Relaxed structures: GdRu2

Biaxial strain was applied to GdRu2 in the (001) plane. Positive strain is tensile. The atoms and the rest of the lattice relaxed, so that the only stress is the imposed one.

GdRu2 (Fd-3m), spin-polarized, relaxed in LDA (VASP):
{"group": "Fd-3m", "origin": 2, "cell": {"a": 7.414}, "sites": [["Gd", "8b", 0.125, 0.125, 0.625], ["Ru", "16c", 0, 0, 0]]}

GdRu2 (Fd-3m), -2.4% biaxial strain in the (001) plane, spin-polarized, relaxed in LDA (VASP):
{"group": "I4_1/amd", "origin": 2, "cell": {"a": 5.117, "c": 7.731}, "sites": [["Gd", "4a", 0, 0.25, 0.875], ["Ru", "8d", 0, 0, 0.5]]}

GdRu2 (Fd-3m), -1.2% biaxial strain in the (001) plane, spin-polarized, relaxed in LDA (VASP):
{"group": "I4_1/amd", "origin": 2, "cell": {"a": 5.18, "c": 7.568}, "sites": [["Gd", "4a", 0, 0.25, 0.875], ["Ru", "8d", 0, 0, 0.5]]}

GdRu2 (Fd-3m), +1.2% biaxial strain in the (001) plane, spin-polarized, relaxed in LDA (VASP):
{"group": "I4_1/amd", "origin": 2, "cell": {"a": 5.306, "c": 7.271}, "sites": [["Gd", "4a", 0, 0.25, 0.875], ["Ru", "8d", 0, 0, 0.5]]}

GdRu2 (Fd-3m), +2.4% biaxial strain in the (001) plane, spin-polarized, relaxed in LDA (VASP):
{"group": "I4_1/amd", "origin": 2, "cell": {"a": 5.369, "c": 7.136}, "sites": [["Gd", "4a", 0, 0.25, 0.875], ["Ru", "8d", 0, 0, 0.5]]}

GdRu2 (Fd-3m), +2.4% biaxial strain in the (001) plane, other dimensions held, spin-polarized, relaxed in LDA (VASP):
{"group": "I4_1/amd", "origin": 2, "cell": {"a": 5.369, "c": 7.414}, "sites": [["Gd", "4a", 0, 0.25, 0.875], ["Ru", "8d", 0, 0, 0.5]]}
